Relaxed structures: MnNi3

The amount of Mg in MnNi3 was varied, by putting it in place of one Mn atom in cells of 36 and 16 atoms. In each cell the atoms and the lattice relaxed.

MnNi3 (Pm-3m), spin-polarized, relaxed in AM05 (SIESTA):
{"group": "Pm-3m", "cell": {"a": 3.489}, "sites": [["Mn", "1a", 0, 0, 0], ["Ni", "3c", 0, 0.5, 0.5]]}

Mg substituting for Mn in MnNi3 (Pm-3m), 11.1% Mg, spin-polarized, relaxed in PBEsol (our DFT code):
{"group": "R-3", "cell": {"a": 8.603, "c": 18.246}, "sites": [["Mg", "3a", 0, 0, 0], ["Mn", "6c", 0, 0, 0.3336], ["Mn", "18f", 0.0005, 0.6682, 0.1106], ["Ni", "9e", 0, 0.5, 0], ["Ni", "18f", 0.0003, 0.8307, 0.8871], ["Ni", "18f", 0.0007, 0.834, 0.2224], ["Ni", "18f", 0.001, 0.167, 0.4447], ["Ni", "18f", 0.005, 0.5028, 0.3333]]}

Mg substituting for Mn in MnNi3 (Pm-3m), 11.1% Mg, spin-polarized, relaxed in r2SCAN (our DFT code):
{"group": "R-3", "cell": {"a": 8.704, "c": 18.469}, "sites": [["Mg", "3a", 0, 0, 0], ["Mn", "6c", 0, 0, 0.3335], ["Mn", "18f", 0.0003, 0.6677, 0.1107], ["Ni", "9e", 0, 0.5, 0], ["Ni", "18f", 0.0002, 0.8315, 0.8876], ["Ni", "18f", 0.0005, 0.8337, 0.2223], ["Ni", "18f", 0.0006, 0.1669, 0.4447], ["Ni", "18f", 0.0033, 0.5018, 0.3333]]}

Mg substituting for Mn in MnNi3 (Pm-3m), 25% Mg, spin-polarized, relaxed in PBEsol (our DFT code):
{"group": "Im-3m", "cell": {"a": 7.049}, "sites": [["Mg", "2a", 0, 0, 0], ["Mn", "6b", 0, 0, 0.5], ["Ni", "24h", 0, 0.2531, 0.2531]]}

Mg substituting for Mn in MnNi3 (Pm-3m), 25% Mg, spin-polarized, relaxed in LDA (GPAW):
{"group": "Im-3m", "cell": {"a": 6.946}, "sites": [["Mg", "2a", 0, 0, 0], ["Mn", "6b", 0, 0, 0.5], ["Ni", "24h", 0, 0.2538, 0.2538]]}

Mg substituting for Mn in MnNi3 (Pm-3m), 25% Mg, spin-polarized, relaxed in r2SCAN (our DFT code):
{"group": "Im-3m", "cell": {"a": 7.12}, "sites": [["Mg", "2a", 0, 0, 0], ["Mn", "6b", 0, 0, 0.5], ["Ni", "24h", 0, 0.2522, 0.2522]]}

Mg substituting for Mn in MnNi3 (Pm-3m), 25% Mg, spin-polarized, relaxed in HSE06 (our DFT code) (doubtful):
{"group": "Im-3m", "cell": {"a": 7.218}, "sites": [["Mg", "2a", 0, 0, 0], ["Mn", "6b", 0, 0, 0.5], ["Ni", "24h", 0, 0.2526, 0.2526]]}

Mg substituting for Mn in MnNi3 (Pm-3m), 25% Mg, spin-polarized, relaxed in AM05 (SIESTA):
{"group": "Im-3m", "cell": {"a": 7.014}, "sites": [["Mg", "2a", 0, 0, 0], ["Mn", "6b", 0, 0, 0.5], ["Ni", "24h", 0, 0.2532, 0.2532]]}
